Relaxed structures: TaN

In TaN, one Ta atom in 18 was replaced by Ti, V or Mo. All runs used one cell of 36 atoms, in which the atoms and the lattice relaxed.

Ti substituting for Ta in TaN (P-6m2), 1 in 18, relaxed in r2SCAN:
{"group": "R3m", "cell": {"a": 8.8, "c": 17.259}, "sites": [["N", "9b", 0.1109, 0.5554, 0.7501], ["N", "9b", 0.1109, 0.5555, 0.2502], ["N", "9b", 0.1109, 0.5555, 0.5833], ["N", "9b", 0.111, 0.5555, 0.4168], ["N", "9b", 0.111, 0.222, 0.2498], ["N", "9b", 0.111, 0.222, 0.4166], ["Ta", "3a", 0, 0, 0.1651], ["Ta", "3a", 0, 0, 0.333], ["Ta", "3a", 0, 0, 0.5001], ["Ta", "3a", 0, 0, 0.667], ["Ta", "3a", 0, 0, 0.8349], ["Ta", "18c", 0.0003, 0.3336, 0.8333], ["Ta", "18c", 0.0004, 0.3323, 0], ["Ti", "3a", 0, 0, 0]]}

Ti substituting for Ta in TaN (P-6m2), 1 in 18, relaxed in PBEsol:
{"group": "R3m", "cell": {"a": 8.762, "c": 17.171}, "sites": [["N", "9b", 0.1109, 0.5554, 0.9168], ["N", "9b", 0.111, 0.5555, 0.0835], ["N", "9b", 0.111, 0.222, 0.9165], ["N", "9b", 0.111, 0.2221, 0.0832], ["N", "9b", 0.1111, 0.2221, 0.5834], ["N", "9b", 0.1111, 0.2221, 0.7499], ["Ta", "3a", 0, 0, 0.1667], ["Ta", "3a", 0, 0, 0.3337], ["Ta", "3a", 0, 0, 0.5015], ["Ta", "3a", 0, 0, 0.8318], ["Ta", "3a", 0, 0, 0.9997], ["Ta", "18c", 0.0003, 0.3336, 0.5], ["Ta", "18c", 0.0004, 0.3323, "2/3"], ["Ti", "3a", 0, 0, 0.6667]]}

Ti substituting for Ta in TaN (P-6m2), 1 in 18, relaxed in HSE06:
{"group": "R3m", "cell": {"a": 8.773, "c": 17.208}, "sites": [["N", "9b", 0.1109, 0.5555, 0.2502], ["N", "9b", 0.111, 0.5555, 0.4168], ["N", "9b", 0.111, 0.2219, 0.2498], ["N", "9b", 0.111, 0.222, 0.4166], ["N", "9b", 0.111, 0.5555, 0.75], ["N", "9b", 0.111, 0.5555, 0.5833], ["Ta", "3a", 0, 0, 0.1651], ["Ta", "3a", 0, 0, 0.333], ["Ta", "3a", 0, 0, 0.5001], ["Ta", "3a", 0, 0, 0.667], ["Ta", "3a", 0, 0, 0.8349], ["Ta", "18c", 0.0004, 0.3336, 0.8333], ["Ta", "18c", 0.0004, 0.3322, 0], ["Ti", "3a", 0, 0, 0]]}

V substituting for Ta in TaN (P-6m2), 1 in 18, relaxed in r2SCAN:
{"group": "R3m", "cell": {"a": 8.784, "c": 17.233}, "sites": [["N", "9b", 0.1106, 0.5553, 0.2503], ["N", "9b", 0.1106, 0.2212, 0.0823], ["N", "9b", 0.1106, 0.2213, 0.9177], ["N", "9b", 0.1108, 0.5554, 0.0829], ["N", "9b", 0.111, 0.5555, 0.4168], ["N", "9b", 0.111, 0.2221, 0.2499], ["Ta", "3a", 0, 0, 0.1647], ["Ta", "3a", 0, 0, 0.3329], ["Ta", "3a", 0, 0, 0.4999], ["Ta", "3a", 0, 0, 0.6671], ["Ta", "3a", 0, 0, 0.8353], ["Ta", "18c", 0, 0.3335, 0.5], ["Ta", "18c", 0.0008, 0.3317, 0], ["V", "3a", 0, 0, 0]]}

V substituting for Ta in TaN (P-6m2), 1 in 18, relaxed in PBEsol:
{"group": "R3m", "cell": {"a": 8.746, "c": 17.151}, "sites": [["N", "9b", 0.1103, 0.2205, 0.0822], ["N", "9b", 0.1103, 0.2206, 0.9178], ["N", "9b", 0.1107, 0.5553, 0.2502], ["N", "9b", 0.1107, 0.5554, 0.083], ["N", "9b", 0.1111, 0.2221, 0.2499], ["N", "9b", 0.1111, 0.2222, 0.7502], ["Ta", "3a", 0, 0, 0.1649], ["Ta", "3a", 0, 0, 0.333], ["Ta", "3a", 0, 0, 0.4999], ["Ta", "3a", 0, 0, 0.667], ["Ta", "3a", 0, 0, 0.8352], ["Ta", "18c", 0, 0.3336, 0.5], ["Ta", "18c", 0.0006, 0.3316, 0], ["V", "3a", 0, 0, 0]]}

V substituting for Ta in TaN (P-6m2), 1 in 18, relaxed in HSE06:
{"group": "R3m", "cell": {"a": 8.757, "c": 17.173}, "sites": [["N", "9b", 0.1105, 0.5552, 0.917], ["N", "9b", 0.1107, 0.2215, 0.749], ["N", "9b", 0.1108, 0.2215, 0.5844], ["N", "9b", 0.1108, 0.5554, 0.7496], ["N", "9b", 0.111, 0.5555, 0.0835], ["N", "9b", 0.111, 0.222, 0.9166], ["Ta", "3a", 0, 0, 0.1666], ["Ta", "3a", 0, 0, 0.3338], ["Ta", "3a", 0, 0, 0.5021], ["Ta", "3a", 0, 0, 0.8313], ["Ta", "3a", 0, 0, 0.9996], ["Ta", "18c", 0.0002, 0.3333, 0.5], ["Ta", "18c", 0.0009, 0.3316, 0.6667], ["V", "3a", 0, 0, 0.6667]]}

Mo substituting for Ta in TaN (P-6m2), 1 in 18, relaxed in r2SCAN:
{"group": "R3m", "cell": {"a": 8.799, "c": 17.274}, "sites": [["Mo", "3a", 0, 0, 0], ["N", "9b", 0.1103, 0.5551, 0.0828], ["N", "9b", 0.1103, 0.5552, 0.5838], ["N", "9b", 0.1105, 0.5552, 0.7496], ["N", "9b", 0.1106, 0.5553, 0.2502], ["N", "9b", 0.1108, 0.5554, 0.9168], ["N", "9b", 0.1111, 0.5555, 0.4167], ["Ta", "3a", 0, 0, 0.1662], ["Ta", "3a", 0, 0, 0.3332], ["Ta", "3a", 0, 0, 0.4998], ["Ta", "3a", 0, 0, 0.6668], ["Ta", "3a", 0, 0, 0.8339], ["Ta", "18c", 0.0003, 0.3335, 0.5], ["Ta", "18c", 0.0006, 0.3347, 0.6667]]}

Mo substituting for Ta in TaN (P-6m2), 1 in 18, relaxed in PBEsol:
{"group": "R3m", "cell": {"a": 8.763, "c": 17.186}, "sites": [["Mo", "3a", 0, 0, 0.6667], ["N", "9b", 0.1103, 0.5551, 0.7495], ["N", "9b", 0.1108, 0.5554, 0.5834], ["N", "9b", 0.1108, 0.5554, 0.2505], ["N", "9b", 0.1108, 0.5554, 0.9168], ["N", "9b", 0.1109, 0.5555, 0.4163], ["N", "9b", 0.1111, 0.2221, 0.4167], ["Ta", "3a", 0, 0, 0.1665], ["Ta", "3a", 0, 0, 0.3334], ["Ta", "3a", 0, 0, 0.5006], ["Ta", "3a", 0, 0, 0.8329], ["Ta", "3a", 0, 0, 0.9999], ["Ta", "18c", 0.0003, 0.3335, 0.1667], ["Ta", "18c", 0.0006, 0.3326, 0.6667]]}

Mo substituting for Ta in TaN (P-6m2), 1 in 18, relaxed in HSE06:
{"group": "R3m", "cell": {"a": 8.772, "c": 17.213}, "sites": [["Mo", "3a", 0, 0, 0.6667], ["N", "9b", 0.1103, 0.5551, 0.7495], ["N", "9b", 0.1105, 0.5553, 0.2506], ["N", "9b", 0.1106, 0.5553, 0.9169], ["N", "9b", 0.1107, 0.5554, 0.4162], ["N", "9b", 0.1108, 0.5554, 0.5834], ["N", "9b", 0.111, 0.5555, 0.0833], ["Ta", "3a", 0, 0, 0.1665], ["Ta", "3a", 0, 0, 0.3334], ["Ta", "3a", 0, 0, 0.5007], ["Ta", "3a", 0, 0, 0.8328], ["Ta", "3a", 0, 0, 0.9999], ["Ta", "18c", 0.0003, 0.3335, 0.1667], ["Ta", "18c", 0.0007, 0.3349, 0.3333]]}
